Relaxed structures: GaAlAs2

One point defect at a time was put into GaAlAs2: As vacancy; Ga vacancy; Al-on-Ga antisite. The perfect cell has 32 atoms. Its lattice was held, and the atoms relaxed.

A neutral Ga vacancy in GaAlAs2 (P-4m2), 32-atom cell, spin-polarized, relaxed in PBE (GPAW):
{"group": "I-42m", "cell": {"a": 11.512, "c": 11.484}, "sites": [["Al", "16j", 0.0015, 0.2472, 0.2471], ["As", "8i", 0.118, 0.118, 0.1187], ["As", "8i", 0.1255, 0.1255, 0.6269], ["As", "16j", 0.1257, 0.3742, 0.3733], ["Ga", "2b", 0, 0, 0.5], ["Ga", "4c", 0, 0.5, 0], ["Ga", "8i", 0.247, 0.247, 0.0018]]}

A neutral Al-on-Ga antisite in GaAlAs2 (P-4m2), 32-atom cell, relaxed in PBE (GPAW):
{"group": "I-42m", "cell": {"a": 11.512, "c": 11.484}, "sites": [["Al", "2a", 0, 0, 0], ["Al", "16j", 0.0002, 0.2499, 0.2499], ["As", "8i", 0.1243, 0.1243, 0.1256], ["As", "8i", 0.1251, 0.1251, 0.6262], ["As", "16j", 0.125, 0.375, 0.8737], ["Ga", "2b", 0, 0, 0.5], ["Ga", "4c", 0, 0.5, 0], ["Ga", "8i", 0.2499, 0.2499, 0]]}
